Hexagonal Y3Ni2Cu3 from first principles

This crystal was modelled from Y3Rh2Ag3 (P-62m) by replacing Rh by Ni, then replacing Ag by Cu.

Structure relaxed by r2SCAN in the program VASP. Relaxed separately: PBEsol (GPAW) and the machine-learned potential MACE-MPA-0.

Computing times, on virtual CPUs of a shared Intel Xeon server
Method | k-points | One run
r2SCAN (VASP) | 6×6×11 | not given
r2SCAN (GPAW) | 6×6×11 | 3.3 min on 8 CPUs
PBEsol (GPAW) | 6×6×11 | 3.2 min on 4 CPUs
MACE-MPA-0 | n/a | under 1 s on 1 CPU
One run is the wall time to compute the 8-atom cell from scratch, at fixed geometry with those k-points, plus any analysis of its bands, orbitals and charges, which differs between methods.

The properties listed below are for a state with no moment on Ni. The density of states is a broadened average over interpolated bands, and can be 20% or more from the value at the Fermi level itself.

The crystal is hexagonal (P-62m). Its primitive cell in POSCAR format:
Y3Ni2Cu3
1.0
-3.2996 5.7151 0
-3.2996 -5.7151 0
0 0 3.8615
Y Ni Cu
3 2 3
Direct
0.373 0 0
0.627 0.627 0
0 0.373 0
0.3333 0.6667 0.5
0.6667 0.3333 0.5
0.7571 0 0.5
0.2429 0.2429 0.5
0 0.7571 0.5

Method | Formation energy (eV/atom) | Volume per atom (Å³) | Bulk modulus (GPa) | Density of states at E_F (states/eV per atom)
r2SCAN | −0.264 | 18.21 | n/a | 0.59
PBEsol | −0.285 | 17.64 | n/a | 0.63
MACE-MPA-0 | −0.292 | 18.70 | 72 | n/a

It has no band gap in r2SCAN.

At 0 K, MACE-MPA-0 finds no imaginary vibration in a supercell of 64 atoms.